Relaxed structures: Cr3Mn3Te8

In Cr3Mn3Te8, one Te atom in 16 (next to 3 Cr and 1 Mn) was replaced by P, S or Se. All runs used one cell of 28 atoms, in which the atoms and the lattice relaxed.

Cr3Mn3Te8 (R-3m), spin-polarized, relaxed in r2SCAN:
{"group": "R-3m", "cell": {"a": 8.181, "c": 20.03}, "sites": [["Cr", "9d", 0, 0.5, 0.5], ["Mn", "3a", 0, 0, 0], ["Mn", "6c", 0, 0, 0.3757], ["Te", "6c", 0, 0, 0.2398], ["Te", "18h", 0.0246, 0.5123, 0.7548]]}

Cr3Mn3Te8 (R-3m), spin-polarized, relaxed in PBEsol:
{"group": "R-3m", "cell": {"a": 8.004, "c": 19.534}, "sites": [["Cr", "9d", 0, 0.5, 0.5], ["Mn", "3a", 0, 0, 0], ["Mn", "6c", 0, 0, 0.3753], ["Te", "6c", 0, 0, 0.2401], ["Te", "18h", 0.0249, 0.5125, 0.7538]]}

P substituting for Te (next to 3 Cr and 1 Mn) in Cr3Mn3Te8 (R-3m), 1 in 16, spin-polarized, relaxed in r2SCAN:
28
Lattice="-8.091 0 0 -4.0455 7.007 0 4.0455 2.3357 -13.2447" pbc="T T T"
Mn -4.046 2.336 -13.239
Mn -4.046 7.007 -12.404
Te -4.046 4.498 -11.468
Te -6.219 8.262 -11.468
Te -1.872 8.262 -11.468
Te 0 4.671 -11.292
Cr -5.966 3.444 -9.825
Cr -2.125 3.444 -9.825
Cr -8.091 7.126 -9.825
P -4.046 2.336 -8.663
Te 0 2.497 -8.317
Te -6.208 5.759 -8.317
Te -1.883 5.759 -8.317
Mn -4.046 7.007 -7.423
Mn -8.091 4.671 -6.573
Mn -4.046 2.336 -6.261
Te -6.163 3.558 -4.918
Te -1.928 3.558 -4.918
Te -8.091 6.898 -4.918
Te -4.046 7.007 -4.756
Cr 0 2.341 -3.338
Cr -6.073 5.836 -3.338
Cr -2.018 5.836 -3.338
Te -8.091 4.671 -1.873
Te -6.206 1.089 -1.749
Te -1.886 1.089 -1.749
Te -4.046 4.83 -1.749
Mn -4.046 2.336 -0.721

P substituting for Te (next to 3 Cr and 1 Mn) in Cr3Mn3Te8 (R-3m), 1 in 16, spin-polarized, relaxed in PBEsol:
28
Lattice="-7.911 0 0 -3.9555 6.8511 0 3.9555 2.2837 -12.9187" pbc="T T T"
Mn -3.955 6.851 -12.104
Te -3.955 4.394 -11.209
Te -6.084 8.08 -11.209
Te -1.827 8.08 -11.209
Te 0 4.567 -11.004
Cr -5.831 3.366 -9.576
Cr -2.08 3.366 -9.576
Cr -7.911 6.969 -9.576
P -3.955 2.284 -8.447
Te 0 2.444 -8.094
Te -6.072 5.629 -8.094
Te -1.839 5.629 -8.094
Mn -3.955 6.851 -7.244
Mn -7.911 4.567 -6.405
Mn -3.955 2.284 -6.106
Te -6.021 3.476 -4.814
Te -1.89 3.476 -4.814
Te -7.911 6.75 -4.814
Te -3.955 6.851 -4.654
Cr 0 2.289 -3.26
Cr -5.938 5.706 -3.26
Cr -1.973 5.706 -3.26
Te -7.911 4.567 -1.819
Te -6.07 1.063 -1.688
Te -1.841 1.063 -1.688
Te -3.955 4.725 -1.688
Mn -3.955 2.284 -0.696
Mn 0 0 0

S substituting for Te (next to 3 Cr and 1 Mn) in Cr3Mn3Te8 (R-3m), 1 in 16, spin-polarized, relaxed in r2SCAN:
28
Lattice="-8.1034 0 0 -4.0517 7.0177 0 4.0517 2.3392 -13.2842" pbc="T T T"
Mn -4.052 7.018 -12.46
Te -4.052 4.511 -11.515
Te -6.223 8.271 -11.515
Te -1.88 8.271 -11.515
Te 0 4.678 -11.285
Cr -5.994 3.461 -9.872
Cr -2.109 3.461 -9.872
Cr -8.103 7.114 -9.872
S -4.052 2.339 -8.67
Te 0 2.501 -8.341
Te -6.218 5.767 -8.341
Te -1.886 5.767 -8.341
Mn -4.052 7.018 -7.442
Mn -8.103 4.678 -6.586
Mn -4.052 2.339 -6.239
Te -6.173 3.564 -4.928
Te -1.931 3.564 -4.928
Te -8.103 6.908 -4.928
Te -4.052 7.018 -4.768
Cr 0 2.342 -3.345
Cr -6.08 5.847 -3.345
Cr -2.024 5.847 -3.345
Te -8.103 4.678 -1.888
Te -6.213 1.091 -1.754
Te -1.89 1.091 -1.754
Te -4.052 4.835 -1.754
Mn -4.052 2.339 -0.731
Mn 0 0 -0.002

S substituting for Te (next to 3 Cr and 1 Mn) in Cr3Mn3Te8 (R-3m), 1 in 16, spin-polarized, relaxed in PBEsol:
28
Lattice="-7.9104 0 0 -3.9552 6.8506 0 3.9552 2.2835 -12.9468" pbc="T T T"
Mn -3.955 6.851 -12.146
Te -3.955 4.397 -11.255
Te -6.08 8.077 -11.255
Te -1.83 8.077 -11.255
Te 0 4.567 -10.986
Cr -5.843 3.374 -9.615
Cr -2.067 3.374 -9.615
Cr -7.91 6.954 -9.615
S -3.955 2.284 -8.465
Te 0 2.447 -8.105
Te -6.074 5.627 -8.105
Te -1.836 5.627 -8.105
Mn -3.955 6.851 -7.258
Mn -7.91 4.567 -6.413
Mn -3.955 2.284 -6.099
Te -6.024 3.478 -4.819
Te -1.887 3.478 -4.819
Te -7.91 6.746 -4.819
Te -3.955 6.851 -4.662
Cr 0 2.287 -3.261
Cr -5.936 5.707 -3.261
Cr -1.975 5.707 -3.261
Te -7.91 4.567 -1.828
Te -6.067 1.064 -1.688
Te -1.843 1.064 -1.688
Te -3.955 4.722 -1.688
Mn -3.955 2.284 -0.685
Mn -3.955 6.851 -0.011

Se substituting for Te (next to 3 Cr and 1 Mn) in Cr3Mn3Te8 (R-3m), 1 in 16, spin-polarized, relaxed in r2SCAN:
28
Lattice="-8.1339 0 0 -4.067 7.0442 0 4.067 2.3481 -13.3056" pbc="T T T"
Mn -4.067 7.044 -12.468
Te -4.067 4.525 -11.538
Te -6.248 8.304 -11.538
Te -1.886 8.304 -11.538
Te 0 4.696 -11.355
Cr -6.053 3.495 -9.924
Cr -2.081 3.495 -9.924
Cr -8.134 7.099 -9.924
Se -4.067 2.348 -8.624
Te 0 2.516 -8.377
Te -6.246 5.786 -8.377
Te -1.888 5.786 -8.377
Mn -4.067 7.044 -7.476
Mn -8.134 4.696 -6.618
Mn -4.067 2.348 -6.08
Te -6.218 3.59 -4.918
Te -1.916 3.59 -4.918
Te -8.134 6.908 -4.918
Te -4.067 7.044 -4.781
Cr 0 2.349 -3.34
Cr -6.101 5.87 -3.34
Cr -2.033 5.87 -3.34
Te -8.134 4.696 -1.88
Te -6.242 1.092 -1.758
Te -1.892 1.092 -1.758
Te -4.067 4.86 -1.758
Mn -4.067 2.348 -0.777
Mn 0 0 -0.001

Se substituting for Te (next to 3 Cr and 1 Mn) in Cr3Mn3Te8 (R-3m), 1 in 16, spin-polarized, relaxed in PBEsol:
28
Lattice="-7.9548 0 0 -3.9774 6.889 0 3.9774 2.2963 -12.9791" pbc="T T T"
Mn -3.977 6.889 -12.167
Te -3.977 4.423 -11.279
Te -6.113 8.122 -11.279
Te -1.842 8.122 -11.279
Te 0 4.593 -11.073
Cr -5.917 3.416 -9.678
Cr -2.038 3.416 -9.678
Cr -7.955 6.946 -9.678
Se -3.977 2.296 -8.417
Te 0 2.464 -8.15
Te -6.112 5.657 -8.15
Te -1.843 5.657 -8.15
Mn -3.977 6.889 -7.296
Mn -7.955 4.593 -6.452
Mn -3.977 2.296 -5.94
Te -6.08 3.51 -4.813
Te -1.874 3.51 -4.813
Te -7.955 6.757 -4.813
Te -3.977 6.889 -4.676
Cr 0 2.298 -3.26
Cr -5.967 5.74 -3.26
Cr -1.987 5.74 -3.26
Te -7.955 4.593 -1.826
Te -6.106 1.067 -1.696
Te -1.849 1.067 -1.696
Te -3.977 4.754 -1.696
Mn -3.977 2.296 -0.739
Mn 0 0 -0.004
